Crystal record: W2V2S3Se5 (Pm)

W2V2S3Se5 was derived from W2Mo2S3Se5 (Pm; itself made from WSe2 by substitution) by replacing Mo by V.

We optimised the atoms and lattice with plane-wave PBE+D3(BJ) in GPAW, keeping the symmetry.

Computing times, on virtual CPUs of a shared server
Method | k-points | One run
PBE+D3(BJ) (GPAW) | 6×10×3 | 2.3 min on 8 CPUs
One run is the wall time to compute the 12-atom cell from scratch, at fixed geometry with those k-points, plus any analysis of its bands, orbitals and charges, which differs between methods.

The density of states is a broadened average over interpolated bands, and can be 20% or more from the value at the Fermi level itself. The orbitals' densities at the program's own Fermi level add up to more than the PBE+D3(BJ) density of states. Two such values in three are over 10% too low, and some by half. The formation energy's elemental references include the S8 molecule.

Property | PBE+D3(BJ)
Formation energy (eV/atom) | −0.741
Volume per atom (Å³) | 18.50
Density of states within 0.4 eV of E_F (states/eV per atom) | 0.49

It has no band gap in PBE+D3(BJ), and the states at the Fermi level are mainly V d and W d.

data_W2V2S3Se5
_symmetry_space_group_name_H-M 'Pm'
_symmetry_Int_Tables_number 6
_cell_length_a 5.6
_cell_length_b 3.233
_cell_length_c 12.263
_cell_angle_alpha 90
_cell_angle_beta 90.34
_cell_angle_gamma 90
loop_
_atom_site_label
_atom_site_fract_x
_atom_site_fract_y
_atom_site_fract_z
S1 0.3311 0.5 0.8773
S2 0.184 0 0.3669
S3 0.6683 0.5 0.1277
Se1 0.3262 0.5 0.6153
Se2 0.1807 0 0.1118
Se3 0.8202 0 0.8868
Se4 0.6725 0.5 0.3849
Se5 0.8174 0 0.6231
V1 0.3391 0.5 0.2483
V2 0.65 0.5 0.7547
W1 0.1649 0 0.7549
W2 0.8456 0 0.2482